Relaxed structures: AuCuSnBi

In AuCuSnBi, every Au atom was replaced by Co or Ag. Each began in the structure of AuCuSnBi, and the atoms and the lattice relaxed within its symmetry.

CoCuSnBi (P3m1), relaxed in PBE (VASP):
{"group": "P3m1", "cell": {"a": 4.132, "c": 5.227}, "sites": [["Bi", "1b", "1/3", "2/3", 0.2723], ["Co", "1a", 0, 0, 0.511], ["Cu", "1a", 0, 0, 0.9933], ["Sn", "1c", "2/3", "1/3", 0.7235]]}

AgCuSnBi (P3m1), relaxed in PBEsol (GPAW):
{"group": "P3m1", "cell": {"a": 4.319, "c": 5.37}, "sites": [["Ag", "1a", 0, 0, 0.5084], ["Bi", "1b", "1/3", "2/3", 0.218], ["Cu", "1a", 0, 0, 0.9958], ["Sn", "1c", "2/3", "1/3", 0.7778]]}

CoCuSnBi (P3m1), held on the lattice of AuCuSnBi, spin-polarized, relaxed in PBE (VASP):
{"group": "P3m1", "cell": {"a": 4.444, "c": 5.371}, "sites": [["Bi", "1b", "1/3", "2/3", 0.2818], ["Co", "1a", 0, 0, 0.5218], ["Cu", "1a", 0, 0, 0.9971], ["Sn", "1c", "2/3", "1/3", 0.6993]]}
